Relaxed structures: MoAl4

Films of MoAl4 with (100) faces were cut to different thicknesses. Each has the bulk's composition, and bare surfaces. Indices refer to the conventional cell of the ordered crystal (I4/m). On the tetragonal axes of the simpler crystal in which Al and Mo aren't told apart, (100) is of the type {210}. The in-plane lattice was held at the bulk's, and all atoms relaxed.

The (100) surface of MoAl4 (I4/m), 6.5 Å film, relaxed in r2SCAN:
10
Lattice="6.556 0 0 0 3.5075 0 0 0 18.9438" pbc="T T F"
Al 0.934 1.754 6.476
Al 5.21 0 7.089
Mo 3.269 1.754 7.91
Al 1.352 0 8.519
Al 5.851 1.754 9.194
Al 3.983 0 9.75
Al 1.926 1.754 10.425
Mo 0.009 0 11.034
Al 4.624 1.754 11.854
Al 2.344 0 12.468

The (100) surface of MoAl4 (I4/m), 6.5 Å film, relaxed in PBEsol:
10
Lattice="6.5489 0 0 0 3.5126 0 0 0 18.9438" pbc="T T F"
Al 0.997 1.756 6.459
Al 5.171 0 7.058
Mo 3.272 1.756 7.943
Al 1.359 0 8.523
Al 5.828 1.756 9.171
Al 3.995 0 9.773
Al 1.916 1.756 10.42
Mo 0.003 0 11.001
Al 4.653 1.756 11.886
Al 2.277 0 12.485

The (100) surface of MoAl4 (I4/m), 9.8 Å film, relaxed in r2SCAN:
15
Lattice="6.556 0 0 0 3.5075 0 0 0 22.2183" pbc="T T F"
Al 0.876 1.754 6.457
Al 5.186 0 7.071
Mo 3.262 1.754 7.96
Al 1.312 0 8.459
Al 5.835 1.754 9.185
Al 3.96 0 9.771
Al 1.89 1.754 10.357
Mo 0 0 11.109
Al 4.666 1.754 11.861
Al 2.596 0 12.447
Al 0.721 1.754 13.033
Al 5.244 0 13.759
Mo 3.294 1.754 14.258
Al 1.37 0 15.147
Al 5.68 1.754 15.762

The (100) surface of MoAl4 (I4/m), 9.8 Å film, relaxed in PBEsol:
15
Lattice="6.5489 0 0 0 3.5126 0 0 0 22.2183" pbc="T T F"
Al 0.945 1.756 6.44
Al 5.161 0 7.059
Mo 3.263 1.756 7.981
Al 1.315 0 8.458
Al 5.818 1.756 9.186
Al 3.961 0 9.787
Al 1.884 1.756 10.351
Mo 0 0 11.109
Al 4.665 1.756 11.867
Al 2.588 0 12.431
Al 0.731 1.756 13.032
Al 5.234 0 13.761
Mo 3.286 1.756 14.237
Al 1.388 0 15.16
Al 5.604 1.756 15.778

The (100) surface of MoAl4 (I4/m), 13.1 Å film, relaxed in r2SCAN:
20
Lattice="6.556 0 0 0 3.5075 0 0 0 25.4927" pbc="T T F"
Al 0.875 1.754 6.491
Al 5.178 0 7.091
Mo 3.255 1.754 7.98
Al 1.306 0 8.488
Al 5.83 1.754 9.213
Al 3.938 0 9.796
Al 1.891 1.754 10.382
Mo 6.551 0 11.167
Al 4.621 1.754 11.806
Al 2.573 0 12.419
Al 0.705 1.754 13.074
Al 5.213 0 13.687
Mo 3.283 1.754 14.326
Al 1.387 0 15.111
Al 5.896 1.754 15.697
Al 4.004 0 16.28
Al 1.972 1.754 17.005
Mo 0.023 0 17.512
Al 4.656 1.754 18.402
Al 2.403 0 19.001

The (100) surface of MoAl4 (I4/m), 13.1 Å film, relaxed in PBEsol:
20
Lattice="6.5489 0 0 0 3.5126 0 0 0 25.4927" pbc="T T F"
Al 0.944 1.756 6.473
Al 5.153 0 7.076
Mo 3.256 1.756 7.996
Al 1.31 0 8.487
Al 5.812 1.756 9.21
Al 3.937 0 9.807
Al 1.885 1.756 10.377
Mo 6.542 0 11.16
Al 4.615 1.756 11.811
Al 2.568 0 12.423
Al 0.706 1.756 13.07
Al 5.209 0 13.682
Mo 3.282 1.756 14.333
Al 1.389 0 15.115
Al 5.886 1.756 15.686
Al 4.012 0 16.283
Al 1.964 1.756 17.006
Mo 0.019 0 17.497
Al 4.671 1.756 18.417
Al 2.33 0 19.02

The (100) surface of MoAl4 (I4/m), 16.4 Å film, relaxed in r2SCAN:
25
Lattice="6.556 0 0 0 3.5075 0 0 0 28.7672" pbc="T T F"
Al 0.872 1.754 6.512
Al 5.176 0 7.102
Mo 3.254 1.754 7.992
Al 1.307 0 8.507
Al 5.828 1.754 9.223
Al 3.938 0 9.811
Al 1.892 1.754 10.4
Mo 6.543 0 11.178
Al 4.612 1.754 11.818
Al 2.577 0 12.443
Al 0.692 1.754 13.078
Al 5.206 0 13.698
Mo 3.278 1.754 14.384
Al 1.35 0 15.069
Al 5.864 1.754 15.689
Al 3.979 0 16.324
Al 1.944 1.754 16.95
Mo 0.013 0 17.59
Al 4.664 1.754 18.368
Al 2.618 0 18.956
Al 0.728 1.754 19.544
Al 5.249 0 20.26
Mo 3.302 1.754 20.775
Al 1.38 0 21.666
Al 5.684 1.754 22.255

The (100) surface of MoAl4 (I4/m), 16.4 Å film, relaxed in PBEsol:
25
Lattice="6.5489 0 0 0 3.5126 0 0 0 28.7672" pbc="T T F"
Al 0.94 1.756 6.493
Al 5.151 0 7.089
Mo 3.254 1.756 8.011
Al 1.309 0 8.506
Al 5.808 1.756 9.222
Al 3.935 0 9.826
Al 1.884 1.756 10.395
Mo 6.533 0 11.176
Al 4.605 1.756 11.826
Al 2.57 0 12.443
Al 0.693 1.756 13.075
Al 5.2 0 13.696
Mo 3.274 1.756 14.384
Al 1.349 0 15.071
Al 5.856 1.756 15.692
Al 3.979 0 16.324
Al 1.943 1.756 16.941
Mo 0.016 0 17.592
Al 4.665 1.756 18.372
Al 2.614 0 18.941
Al 0.741 1.756 19.546
Al 5.24 0 20.261
Mo 3.295 1.756 20.757
Al 1.398 0 21.679
Al 5.608 1.756 22.274
